Relaxed structures: Mg2Cd4Se3Te3

A uniaxial stress strained Mg2Cd4Se3Te3 along [11-20]. Positive strain is tensile. The atoms and the rest of the lattice relaxed, so that the only stress is the imposed one.

Mg2Cd4Se3Te3 (P3m1), -0.8% uniaxial strain along [11-20], relaxed in PBEsol (GPAW):
{"group": "Cm", "cell": {"a": 7.681, "b": 4.383, "c": 21.65, "beta": 90.06}, "sites": [["Cd", "2a", 0.1668, 0.5, 0.8304], ["Cd", "2a", 0.167, 0.5, 0.4938], ["Cd", "2a", 0.3327, 0, 0.3356], ["Cd", "2a", 0.3328, 0, 0.6725], ["Mg", "2a", 0.167, 0.5, 0.1587], ["Mg", "2a", 0.3329, 0, 0.0088], ["Se", "2a", 0.1647, 0.5, 0.3723], ["Se", "2a", 0.1647, 0.5, 0.709], ["Se", "2a", 0.1649, 0.5, 0.0401], ["Te", "2a", 0.3355, 0, 0.8798], ["Te", "2a", 0.3355, 0, 0.206], ["Te", "2a", 0.3356, 0, 0.5428]]}

Mg2Cd4Se3Te3 (P3m1), -1.6% uniaxial strain along [11-20], relaxed in PBEsol (GPAW):
{"group": "Cm", "cell": {"a": 7.709, "b": 4.348, "c": 21.689, "beta": 90.11}, "sites": [["Cd", "2a", 0.1669, 0.5, 0.8303], ["Cd", "2a", 0.1673, 0.5, 0.4937], ["Cd", "2a", 0.332, 0, 0.3355], ["Cd", "2a", 0.3321, 0, 0.6723], ["Mg", "2a", 0.1673, 0.5, 0.1586], ["Mg", "2a", 0.3326, 0, 0.0087], ["Se", "2a", 0.1626, 0.5, 0.3725], ["Se", "2a", 0.1628, 0.5, 0.7091], ["Se", "2a", 0.1634, 0.5, 0.0403], ["Te", "2a", 0.3375, 0, 0.88], ["Te", "2a", 0.3377, 0, 0.2062], ["Te", "2a", 0.3378, 0, 0.543]]}

Mg2Cd4Se3Te3 (P3m1), -2.4% uniaxial strain along [11-20], relaxed in PBEsol (GPAW):
{"group": "Cm", "cell": {"a": 7.736, "b": 4.312, "c": 21.728, "beta": 90.16}, "sites": [["Cd", "2a", 0.1671, 0.5, 0.8301], ["Cd", "2a", 0.1674, 0.5, 0.4935], ["Cd", "2a", 0.3314, 0, 0.3353], ["Cd", "2a", 0.3318, 0, 0.6721], ["Mg", "2a", 0.1675, 0.5, 0.1585], ["Mg", "2a", 0.3323, 0, 0.0085], ["Se", "2a", 0.1607, 0.5, 0.3726], ["Se", "2a", 0.161, 0.5, 0.7092], ["Se", "2a", 0.1618, 0.5, 0.0404], ["Te", "2a", 0.3395, 0, 0.8801], ["Te", "2a", 0.3397, 0, 0.2064], ["Te", "2a", 0.3398, 0, 0.5431]]}

Mg2Cd4Se3Te3 (P3m1), -2.4% uniaxial strain along [11-20], other dimensions held, relaxed in PBEsol (GPAW):
{"group": "Cm", "cell": {"a": 7.653, "b": 4.312, "c": 21.609, "beta": 90.0}, "sites": [["Cd", "2a", 0.1672, 0.5, 0.8302], ["Cd", "2a", 0.1675, 0.5, 0.4934], ["Cd", "2a", 0.3319, 0, 0.3352], ["Cd", "2a", 0.3322, 0, 0.6722], ["Mg", "2a", 0.1674, 0.5, 0.1583], ["Mg", "2a", 0.3325, 0, 0.0088], ["Se", "2a", 0.1622, 0.5, 0.3724], ["Se", "2a", 0.1624, 0.5, 0.7093], ["Se", "2a", 0.1629, 0.5, 0.0402], ["Te", "2a", 0.3378, 0, 0.8805], ["Te", "2a", 0.3378, 0, 0.2062], ["Te", "2a", 0.3381, 0, 0.5432]]}
